Tetragonal AlMoRu2 from first principles

This crystal was derived from TiMoRu2 (P4/mmm; itself made from NbRu by substitution) by replacing Ti by Al.

Method
The geometry is from PBEsol (GPAW, 550 eV cutoff) under symmetry constraints. Values from the machine-learned potential PET-MAD-S 1.6 and optB88-vdW (VASP) follow a separate relaxation.

Computing times, on virtual CPUs of a shared server
Method | k-points | One run
PBEsol (GPAW) | 12×12×6 | 1.7 min on 2 CPUs
optB88-vdW (VASP) | 12×12×6 | not given
LAK (VASP) | 12×12×6 | not given
PET-MAD-S 1.6 | n/a | under 1 s on 1 CPU
One run is the wall time to compute the 4-atom cell from scratch, at fixed geometry with those k-points, plus any analysis of its bands, orbitals and charges, which differs between methods.

The density of states is a broadened average over interpolated bands, and can be 20% or more from the value at the Fermi level itself. The Fermi velocity is from interpolated bands, which at times puts it 10 to 20% too low.

Structure
The crystal is tetragonal (P4/mmm). Its primitive cell in POSCAR format:
AlMoRu2
1.0
2.9636 0 0
0 2.9636 0
0 0 6.2664
Al Mo Ru
1 1 2
Direct
0 0 0.5
0 0 0
0.5 0.5 0.2604
0.5 0.5 0.7396

Properties
Property | PBEsol | PET-MAD-S 1.6 | optB88-vdW
Formation energy (eV/atom) | −0.338 | −0.359 | −0.351
Volume per atom (Å³) | 13.76 | 13.99 | 14.14
Bulk modulus (GPa) | n/a | 212 | n/a
Density of states at E_F (states/eV per atom) | 0.58 | n/a | 0.62
Mean Fermi velocity (10⁵ m/s) | 4.9 | n/a | 4.7

It has no band gap in PBEsol, and the states at the Fermi level are mainly Ru d and Mo d.

Stability
At 0 K, PET-MAD-S 1.6 finds no imaginary vibration in a supercell of 16 atoms.